Relaxed structures: LiOsO3

In LiOsO3, one Os atom in 8 was replaced by Re or Bi. All runs used one cell of 40 atoms, in which the atoms and the lattice relaxed.

LiOsO3 (R-3c), relaxed in r2SCAN (VASP):
{"group": "R-3c", "cell": {"a": 5.111, "c": 13.113}, "sites": [["Li", "6a", 0, 0, 0.25], ["O", "18e", 0, 0.3728, 0.75], ["Os", "6b", 0, 0, 0]]}

Re substituting for Os in LiOsO3 (R-3c), 1 in 8, relaxed in PBE (VASP):
{"group": "R-3", "cell": {"a": 10.216, "c": 13.415}, "sites": [["Li", "6c", 0, 0, 0.2834], ["Li", "18f", 0.0042, 0.5006, 0.7799], ["O", "18f", 0.001, 0.8144, 0.2489], ["O", "18f", 0.0048, 0.3172, 0.2462], ["O", "18f", 0.0156, 0.1652, 0.4153], ["O", "18f", 0.0236, 0.8579, 0.9187], ["Os", "3b", 0, 0, 0.5], ["Os", "9d", 0, 0.5, 0.5], ["Os", "9e", 0, 0.5, 0], ["Re", "3a", 0, 0, 0]]}

Re substituting for Os in LiOsO3 (R-3c), 1 in 8, relaxed in r2SCAN (VASP):
{"group": "R-3", "cell": {"a": 10.116, "c": 13.334}, "sites": [["Li", "6c", 0, 0, 0.2871], ["Li", "18f", 0.0048, 0.5007, 0.7843], ["O", "18f", 0.0016, 0.8153, 0.2483], ["O", "18f", 0.0053, 0.3183, 0.2458], ["O", "18f", 0.0143, 0.1647, 0.415], ["O", "18f", 0.0225, 0.8569, 0.9191], ["Os", "3b", 0, 0, 0.5], ["Os", "9d", 0, 0.5, 0.5], ["Os", "9e", 0, 0.5, 0], ["Re", "3a", 0, 0, 0]]}

Bi substituting for Os in LiOsO3 (R-3c), 1 in 8, relaxed in PBE (VASP):
{"group": "R-3", "cell": {"a": 10.333, "c": 13.545}, "sites": [["Bi", "3a", 0, 0, 0], ["Li", "6c", 0, 0, 0.2721], ["Li", "18f", 0.0148, 0.5078, 0.2776], ["O", "18f", 0.0004, 0.1865, 0.7507], ["O", "18f", 0.0079, 0.8264, 0.907], ["O", "18f", 0.0115, 0.6915, 0.7404], ["O", "18f", 0.0284, 0.1671, 0.4169], ["Os", "3b", 0, 0, 0.5], ["Os", "9d", 0, 0.5, 0.5], ["Os", "9e", 0, 0.5, 0]]}

Bi substituting for Os in LiOsO3 (R-3c), 1 in 8, relaxed in r2SCAN (VASP):
{"group": "R-3", "cell": {"a": 10.239, "c": 13.424}, "sites": [["Bi", "3a", 0, 0, 0], ["Li", "6c", 0, 0, 0.2765], ["Li", "18f", 0.0146, 0.5078, 0.2819], ["O", "18f", 0.0019, 0.1868, 0.7499], ["O", "18f", 0.0077, 0.8268, 0.908], ["O", "18f", 0.011, 0.6906, 0.7409], ["O", "18f", 0.0276, 0.1671, 0.4169], ["Os", "3b", 0, 0, 0.5], ["Os", "9d", 0, 0.5, 0.5], ["Os", "9e", 0, 0.5, 0]]}
